Relaxed structures from a DFT study of interstitial Si in CdS (F-43m)

They can include metastable forms and reference structures, such as a clean host or a free molecule. Learned potentials proposed many of the starting structures, and made any amorphous part.

A periodic cell (Cd27S27Si, charge +1, net moment 1 μB), relaxed in DD-RSH-CAM:
55
Lattice="-8.8163 0 8.8163 0 8.8163 8.8163 -8.8163 8.8163 0" pbc="T T T"
Cd -5.896 8.817 2.943
S -10.386 10.4 4.14
S -4.263 4.283 4.28
S -7.374 7.335 4.422
Si -3.632 2.178 4.736
Cd -5.784 0.116 5.846
Cd -5.867 5.825 5.815
Cd -8.915 8.88 5.766
S -7.428 10.307 7.24
Cd -11.839 11.651 7.162
S -7.345 4.391 7.288
S -4.417 7.311 7.255
S -10.358 7.42 7.261
S -10.169 13.343 7.548
S -13.534 10.042 7.904
Cd -8.808 5.97 8.65
Cd -5.951 8.796 8.65
Cd -2.985 5.996 8.865
Cd -8.712 11.738 8.896
Cd -6.101 3.037 9.02
Cd -11.733 8.635 9.013
S -10.279 4.465 10.091
S -4.457 10.255 10.102
S -7.369 7.363 10.207
S -10.285 10.286 10.278
S -13.247 13.27 10.282
S -7.308 13.261 10.294
S -10.23 16.172 10.253
S -13.277 7.226 10.391
S -16.281 10.255 10.384
Cd -3.034 8.739 11.541
Cd -8.833 3.128 11.634
Cd -5.923 11.666 11.624
Cd -11.626 5.861 11.688
Cd -5.911 5.953 11.736
Cd -8.793 8.821 11.739
Cd -11.779 11.772 11.729
Cd -8.827 14.689 11.753
S -10.271 7.345 13.194
S -13.239 10.293 13.192
S -7.351 10.297 13.203
S -10.306 13.225 13.197
S -16.185 13.267 13.182
S -13.222 16.195 13.178
Cd -11.761 8.83 14.636
Cd -14.718 11.778 14.629
Cd -8.851 11.751 14.647
Cd -11.794 14.698 14.634
Cd -8.794 5.927 14.667
S -10.292 10.269 16.114
S -13.261 13.239 16.098
S -16.131 16.198 16.102
Cd -11.781 11.764 17.521
Cd -8.789 8.835 17.563
Cd -14.706 14.725 17.573

A periodic cell (Cd27S27Si), relaxed in DD-RSH-CAM:
55
Lattice="-8.8163 0 8.8163 0 8.8163 8.8163 -8.8163 8.8163 0" pbc="T T T"
Cd -5.902 5.891 0.022
Cd -8.791 5.889 2.917
Cd -3.052 5.926 2.99
Cd -0.372 3.242 3.304
S -4.396 4.309 4.419
S -7.325 7.356 4.379
S -10.303 10.139 4.422
Cd -5.824 5.927 5.763
Cd -8.791 8.712 5.933
Cd -2.934 8.817 5.882
Cd -11.756 11.644 5.875
Cd -5.898 11.726 5.96
Cd -8.87 14.734 5.984
S -7.296 4.442 7.148
S -4.383 7.313 7.325
S -13.208 10.139 7.329
S -10.297 13.123 7.335
S -10.254 7.222 7.377
S -7.344 10.196 7.385
Cd -5.507 3.241 8.448
Cd -8.793 5.666 8.836
Cd -11.697 8.712 8.84
Cd -5.901 8.697 8.838
Cd -8.805 11.705 8.827
Cd -3.02 11.726 8.838
Cd -11.65 14.731 8.764
S -13.031 13.251 10.246
S -7.365 3.274 10.268
S -10.485 4.444 10.331
S -7.347 7.185 10.284
S -13.252 7.354 10.304
Si -16.165 10.039 10.287
S -10.247 10.197 10.288
S -4.445 10.196 10.284
S -7.347 13.182 10.285
S -10.265 16.156 10.268
Cd -8.794 8.696 11.731
Cd -11.669 11.728 11.737
Cd -5.891 11.705 11.741
Cd -14.724 14.479 11.729
Cd -11.816 17.524 11.729
Cd -14.565 8.904 11.877
S -10.308 7.314 13.249
S -7.348 10.195 13.186
S -10.25 13.227 13.199
S -13.259 16.034 13.192
S -13.14 10.373 13.309
S -16.209 13.25 13.419
Cd -8.791 11.723 14.616
Cd -14.721 17.525 14.635
Cd -11.756 14.642 14.692
S -10.357 10.368 16.092
S -13.254 13.229 16.195
S -16.185 16.162 16.187
Cd -8.94 8.881 17.518

A periodic cell (Cd27S27Si, charge -1, net moment 1 μB), relaxed in DD-RSH-CAM:
55
Lattice="-8.8163 0 8.8163 0 8.8163 8.8163 -8.8163 8.8163 0" pbc="T T T"
Cd -5.916 5.916 0.03
Cd -8.79 5.915 2.911
Cd -3.026 5.913 2.962
Cd -0.345 2.98 3.282
S -4.396 4.321 4.404
S -7.328 7.393 4.355
S -10.444 10.052 4.571
Cd -5.806 5.979 5.71
Cd -11.802 11.681 5.92
Cd -8.823 8.652 5.961
Cd -5.911 11.71 5.95
Cd -8.847 14.735 5.965
S -7.26 4.457 7.045
S -4.36 7.338 7.297
S -13.218 10.124 7.347
S -10.284 13.138 7.334
S -10.24 7.135 7.441
S -7.351 10.166 7.384
Cd -5.488 3.259 8.439
Cd -2.769 5.985 8.741
Cd -8.863 0.212 8.757
Cd -11.695 8.686 8.833
Cd -5.899 8.677 8.836
Cd -8.801 11.697 8.812
Cd -3.021 11.711 8.844
Cd -8.737 5.519 8.886
S -7.237 3.54 10.198
S -12.921 13.294 10.208
S -7.333 7.169 10.276
S -13.267 7.37 10.329
S -10.234 10.182 10.277
S -4.446 10.166 10.292
S -7.352 13.176 10.286
S -10.229 16.212 10.265
S -10.487 4.351 10.387
Si -16.388 10.28 10.508
Cd -8.772 8.676 11.707
Cd -11.649 11.74 11.714
Cd -5.88 11.699 11.735
Cd -14.76 14.352 11.693
Cd -14.638 9.016 11.786
Cd -11.837 17.471 11.762
S -10.299 7.316 13.234
S -7.338 10.179 13.172
S -10.248 13.246 13.188
S -13.309 15.961 13.193
S -13.135 10.392 13.278
S -16.269 13.176 13.429
Cd -8.778 11.734 14.584
Cd -14.714 17.508 14.642
Cd -11.735 8.846 14.661
Cd -11.768 14.629 14.713
S -10.352 10.393 16.064
S -13.282 13.214 16.215
S -16.216 16.194 16.209

A periodic cell (Cd27S27Si, charge -2), relaxed in DD-RSH-CAM:
55
Lattice="-8.8163 0 8.8163 0 8.8163 8.8163 -8.8163 8.8163 0" pbc="T T T"
Cd -8.796 5.941 2.913
Cd -2.985 5.911 2.949
Cd -9.275 11.485 3.399
S -7.34 7.464 4.307
S -4.409 4.357 4.401
S -10.675 9.914 4.801
Cd -5.809 6.071 5.655
Cd -0.022 5.916 5.92
Cd -5.936 11.696 5.902
Cd -3.067 2.929 5.994
Cd -8.843 8.602 5.984
S -7.255 4.536 6.971
S -4.344 7.381 7.28
S -10.287 13.173 7.34
S -13.275 10.134 7.401
S -7.365 10.155 7.378
S -10.23 7.061 7.483
Cd -5.454 3.362 8.404
Cd -2.714 6.078 8.743
Cd -8.672 0.265 8.757
Cd -11.679 8.681 8.794
Cd -5.903 8.68 8.838
Cd -8.804 11.707 8.794
Cd -5.891 14.698 8.822
Cd -2.97 11.694 8.874
Cd -8.712 5.422 8.956
S -7.15 3.594 10.112
S -12.846 13.374 10.2
S -7.334 7.184 10.277
S -13.236 7.339 10.295
S -10.235 10.188 10.259
S -4.443 10.154 10.306
S -7.356 13.181 10.286
S -10.184 16.287 10.277
S -10.474 4.282 10.471
Si -16.516 10.391 10.645
Cd -14.633 9.069 11.607
Cd -8.764 8.69 11.695
Cd -5.87 11.707 11.733
Cd -11.651 11.764 11.693
Cd -14.828 14.255 11.666
Cd -11.865 17.421 11.784
S -10.3 7.35 13.232
S -7.323 10.183 13.172
S -13.141 10.394 13.226
S -10.239 13.252 13.181
S -13.35 15.882 13.186
S -16.346 13.109 13.417
Cd -8.757 11.756 14.586
Cd -14.678 17.5 14.624
Cd -11.723 8.915 14.653
Cd -11.775 14.608 14.725
S -10.295 10.391 16.077
S -13.273 13.146 16.211
S -16.182 16.158 16.176

A periodic cell (Cd27S27Si, charge +3, net moment 1 μB), relaxed in DD-RSH-CAM:
55
Lattice="-8.8163 0 8.8163 0 8.8163 8.8163 -8.8163 8.8163 0" pbc="T T T"
Cd -2.916 2.997 0.098
Cd -0.094 2.999 2.919
Cd -3.042 0.104 3.037
Cd -5.829 2.992 2.996
Cd -8.818 5.924 3.188
S -4.412 4.519 4.408
S -7.341 7.462 4.426
S -10.303 10.342 4.42
Cd -5.781 0.099 5.777
Cd -3.005 2.985 5.818
Cd -8.724 2.995 5.906
Cd -11.729 5.92 5.903
Cd -5.888 5.982 5.882
Cd -8.845 8.886 5.904
S -10.291 7.4 7.341
S -4.429 7.458 7.339
S -13.218 10.339 7.334
S -7.322 10.318 7.323
S -7.347 4.5 7.351
S -10.259 13.327 7.372
Cd -5.901 2.998 8.727
Si -8.815 0.115 8.832
Cd -14.447 5.929 8.801
Cd -3.195 5.915 8.811
Cd -8.816 5.976 8.816
Cd -11.731 8.883 8.789
Cd -5.905 8.884 8.842
Cd -8.819 11.598 8.814
Cd -8.821 14.775 8.814
S -16.372 10.202 10.083
S -10.236 16.36 10.233
S -10.283 4.502 10.286
S -7.338 7.398 10.292
S -13.208 7.459 10.292
S -10.309 10.314 10.31
S -4.424 10.344 10.303
S -13.276 13.193 10.299
S -7.376 13.332 10.256
Cd -5.903 5.918 11.728
Cd -11.752 5.981 11.747
Cd -14.714 8.873 11.733
Cd -8.789 8.881 11.727
Cd -11.763 11.784 11.768
S -10.292 7.456 13.205
S -13.215 10.294 13.226
S -7.334 10.341 13.216
S -16.147 13.19 13.168
S -13.222 16.137 13.224
S -10.293 13.194 13.282
Cd -8.807 5.92 14.44
Cd -11.728 8.865 14.718
Cd -14.676 11.783 14.68
S -13.164 13.191 16.153
S -16.205 16.333 16.201
S -10.071 10.191 16.386

A periodic cell (Cd27S27Si, charge +2), relaxed in HSE06:
55
Lattice="-8.8163 0 8.8163 0 8.8163 8.8163 -8.8163 8.8163 0" pbc="T T T"
Cd -8.696 5.799 3.022
Cd -11.62 8.712 3.044
Cd -8.873 11.767 3.011
Cd -5.632 2.866 3.06
S -7.243 7.32 4.43
S -4.106 4.501 4.488
S -10.177 10.211 4.505
Cd -2.282 6.366 5.396
Cd -8.732 2.944 5.87
Cd -11.646 5.81 5.948
Cd -5.81 5.868 5.896
Cd -8.696 8.736 5.958
Cd -11.599 11.665 5.983
Cd -5.94 11.825 6.026
Si -8.858 14.44 6.127
S -4.099 7.269 7.249
S -7.284 4.418 7.334
S -13.246 10.285 7.324
S -10.239 7.333 7.398
S -7.134 10.1 7.426
S -9.853 13.045 7.529
Cd -5.938 14.541 8.742
Cd -8.731 5.887 8.816
Cd -11.717 8.864 8.791
Cd -14.709 11.743 8.83
Cd -8.869 17.564 8.804
Cd -11.647 2.899 8.86
Cd -5.635 8.696 8.896
Cd -11.605 14.598 8.917
Cd -8.421 11.544 9.023
S -13.483 7.46 10.005
S -16.27 10.319 10.25
S -10.248 10.361 10.204
S -10.233 4.438 10.3
S -7.261 7.323 10.322
S -13.249 13.241 10.283
S -4.219 10.196 10.37
S -10.171 16.067 10.354
S -7.138 13.141 10.462
Cd -11.929 5.991 11.277
Cd -14.759 8.863 11.704
Cd -8.744 8.882 11.697
Cd -11.715 11.785 11.705
Cd -14.649 14.729 11.825
S -11.021 8.109 12.476
S -13.485 10.563 13.095
S -7.258 10.254 13.242
S -10.242 13.171 13.233
S -13.151 16.077 13.312
S -16.372 13.355 13.542
Cd -11.936 9.313 14.588
Cd -14.65 17.568 14.661
S -16.372 15.844 16.025
S -10.231 10.273 16.133
S -13.14 13.163 16.217

A periodic cell (Cd27S27Si, charge +2), relaxed in DD-RSH-CAM:
55
Lattice="-8.8163 0 8.8163 0 8.8163 8.8163 -8.8163 8.8163 0" pbc="T T T"
Cd -8.695 5.798 3.022
Cd -11.62 8.71 3.045
Cd -8.871 11.77 3.014
Cd -5.629 2.862 3.066
S -7.24 7.32 4.43
S -4.101 4.502 4.486
S -10.174 10.21 4.505
Cd -2.297 6.363 5.399
Cd -8.731 2.942 5.87
Cd -11.646 5.81 5.948
Cd -5.809 5.867 5.897
Cd -8.695 8.735 5.959
Cd -11.593 11.665 5.985
Cd -5.942 11.827 6.03
Si -8.858 14.45 6.117
S -4.095 7.272 7.249
S -7.283 4.418 7.333
S -13.246 10.288 7.321
S -10.239 7.333 7.399
S -7.129 10.095 7.428
S -9.839 13.054 7.521
Cd -5.94 14.537 8.74
Cd -8.73 5.887 8.818
Cd -11.717 8.866 8.79
Cd -14.709 11.742 8.831
Cd -8.868 17.561 8.8
Cd -11.641 2.896 8.863
Cd -5.633 8.69 8.9
Cd -11.599 14.595 8.916
Cd -8.416 11.545 9.022
S -13.49 7.465 9.995
S -16.274 10.32 10.25
S -10.247 10.365 10.2
S -10.232 4.442 10.303
S -7.261 7.322 10.326
S -13.249 13.244 10.28
S -4.217 10.196 10.37
S -10.168 16.067 10.355
S -7.133 13.14 10.467
Cd -11.938 5.993 11.271
Cd -14.759 8.863 11.703
Cd -8.752 8.88 11.698
Cd -11.715 11.785 11.704
Cd -14.654 14.721 11.832
S -11.033 8.11 12.475
S -13.492 10.573 13.091
S -7.259 10.249 13.243
S -10.242 13.17 13.233
S -13.151 16.076 13.312
S -16.372 13.361 13.547
Cd -11.945 9.319 14.586
Cd -14.656 17.561 14.669
S -16.373 15.839 16.019
S -10.23 10.27 16.13
S -13.135 13.16 16.22
